Relaxed structures: Nb2Sn3S10

Sheets with different numbers of (001) layers were taken from layered Nb2Sn3S10, stacked as in the bulk. Indices refer to the conventional cell of the ordered crystal (C2/m). Each sheet stands free in vacuum, and its atoms and in-plane lattice relaxed.

Nb2Sn3S10 (C2/m), relaxed in rev-vdW-DF2 (CP2K):
{"group": "C2/m", "cell": {"a": 33.154, "b": 3.601, "c": 5.672, "beta": 90.42}, "sites": [["Nb", "4i", 0.0982, 0.5, 0.9418], ["S", "4i", 0.0414, 0.5, 0.7066], ["S", "4i", 0.0755, 0, 0.2162], ["S", "4i", 0.1343, 0, 0.7266], ["S", "4i", 0.1633, 0.5, 0.2362], ["S", "4i", 0.2327, 0.5, 0.7349], ["Sn", "2a", 0, 0, 0], ["Sn", "4i", 0.2013, 0, 0.0111]]}

A sheet of Nb2Sn3S10 (C2/m), 1 layer, relaxed in r2SCAN+D3(BJ) (our DFT code):
15
Lattice="16.2835 -0.0266 0 -0.3874 3.5574 0 0 0 16.3248" pbc="T T F"
S 11.538 3.056 6.547
S 14.889 1.621 6.561
S 8.552 0.931 6.668
S 5.071 2.352 6.891
S 2.376 0.259 7.004
Nb 12.924 1.407 7.766
Sn 0 0 8.162
Sn 6.476 0.705 8.158
Sn 9.42 2.826 8.166
Nb 2.972 2.123 8.558
S 13.52 3.272 9.321
S 10.826 1.179 9.434
S 7.344 2.6 9.656
S 4.358 0.475 9.777
S 1.007 1.909 9.764

A sheet of Nb2Sn3S10 (C2/m), 1 layer, relaxed in rVV10 (our DFT code):
15
Lattice="16.6549 -0.0094 0 -0.3924 3.6035 0 0 0 16.3248" pbc="T T F"
S 15.178 1.653 6.472
S 11.807 3.109 6.512
S 8.752 0.953 6.638
S 5.177 2.387 6.885
S 2.491 0.271 7.024
Nb 13.231 1.441 7.709
Sn 6.635 0.723 8.139
Sn 0 0 8.162
Sn 9.628 2.872 8.186
Nb 3.031 2.153 8.616
S 13.772 3.323 9.301
S 11.085 1.207 9.44
S 7.511 2.641 9.687
S 4.456 0.485 9.813
S 1.085 1.941 9.853

A sheet of Nb2Sn3S10 (C2/m), 1 layer, relaxed in rev-vdW-DF2 (CP2K):
15
Lattice="16.5672 -0.0056 0 -0.3895 3.5771 0 0 0 16.3248" pbc="T T F"
S 15.094 1.644 6.457
S 11.753 3.09 6.496
S 8.703 0.948 6.634
S 5.118 2.367 6.899
S 2.493 0.272 7.046
Nb 13.16 1.433 7.69
Sn 6.593 0.718 8.139
Sn 0 0 8.162
Sn 9.584 2.853 8.186
Nb 3.018 2.138 8.635
S 13.684 3.3 9.278
S 11.059 1.204 9.426
S 7.475 2.624 9.691
S 4.425 0.482 9.829
S 1.084 1.928 9.868

A sheet of Nb2Sn3S10 (C2/m), 2 layers, relaxed in r2SCAN+D3(BJ) (our DFT code):
30
Lattice="16.3037 -0.0241 0 -0.3873 3.5569 0 0 0 22.0774" pbc="T T F"
S 11.587 3.061 6.544
S 8.593 0.936 6.595
S 14.925 1.625 6.593
S 5.083 2.353 6.804
S 2.367 0.258 6.963
Nb 12.956 1.411 7.79
Sn 6.499 0.708 8.061
Sn 9.444 2.828 8.106
Sn 0.024 0.003 8.188
Nb 3 2.126 8.501
S 13.545 3.275 9.342
S 10.825 1.179 9.402
S 7.35 2.6 9.565
S 4.393 0.478 9.698
S 1.075 1.917 9.764
S 14.866 1.619 12.314
S 11.548 3.057 12.379
S 8.591 0.936 12.513
S 2.396 0.261 12.736
S 5.116 2.357 12.675
Nb 12.941 1.409 13.576
Sn 0.001 0 13.89
Sn 6.497 0.708 13.972
Sn 9.442 2.828 14.017
Nb 2.985 2.125 14.287
S 13.574 3.278 15.114
S 10.858 1.182 15.274
S 4.354 0.474 15.533
S 1.016 1.91 15.484
S 7.348 2.6 15.482

A sheet of Nb2Sn3S10 (C2/m), 2 layers, relaxed in rVV10 (our DFT code):
30
Lattice="16.6952 -0.0058 0 -0.3926 3.605 0 0 0 22.0774" pbc="T T F"
S 15.236 1.659 6.524
S 11.871 3.117 6.533
S 8.807 0.959 6.593
S 5.206 2.391 6.817
S 2.483 0.27 6.99
Nb 13.285 1.447 7.754
Sn 6.668 0.726 8.068
Sn 0.031 0.003 8.211
Sn 9.666 2.876 8.152
Nb 3.067 2.158 8.563
S 13.816 3.328 9.341
S 11.103 1.209 9.435
S 7.527 2.643 9.625
S 4.495 0.489 9.749
S 1.17 1.951 9.874
S 15.158 1.651 12.203
S 11.833 3.112 12.328
S 8.801 0.958 12.453
S 5.225 2.393 12.643
S 2.512 0.274 12.737
Nb 13.261 1.444 13.514
Sn 6.662 0.725 13.926
Sn 16.297 3.599 13.866
Sn 9.66 2.876 14.009
Nb 3.043 2.155 14.323
S 13.845 3.332 15.087
S 11.122 1.211 15.26
S 4.457 0.485 15.545
S 7.521 2.643 15.485
S 1.092 1.943 15.553

A sheet of Nb2Sn3S10 (C2/m), 2 layers, relaxed in rev-vdW-DF2 (CP2K):
30
Lattice="16.6161 -0.002 0 -0.3899 3.5803 0 0 0 22.0774" pbc="T T F"
S 8.768 0.955 6.631
S 15.149 1.65 6.571
S 11.825 3.099 6.581
S 5.152 2.372 6.855
S 2.478 0.27 7.036
Nb 13.217 1.439 7.807
Sn 6.626 0.722 8.099
Sn 9.626 2.86 8.199
Sn 0.03 0.003 8.266
Nb 3.057 2.144 8.598
S 13.733 3.307 9.383
S 11.075 1.206 9.475
S 7.483 2.626 9.663
S 4.462 0.486 9.785
S 1.192 1.941 9.928
S 15.06 1.64 12.149
S 11.789 3.095 12.293
S 8.768 0.955 12.414
S 5.176 2.375 12.602
S 2.519 0.274 12.694
Nb 13.194 1.437 13.48
Sn 16.221 3.578 13.812
Sn 6.626 0.722 13.879
Sn 9.625 2.86 13.979
Nb 3.034 2.142 14.27
S 13.774 3.311 15.041
S 11.099 1.209 15.223
S 7.484 2.626 15.446
S 4.426 0.482 15.496
S 1.102 1.931 15.506
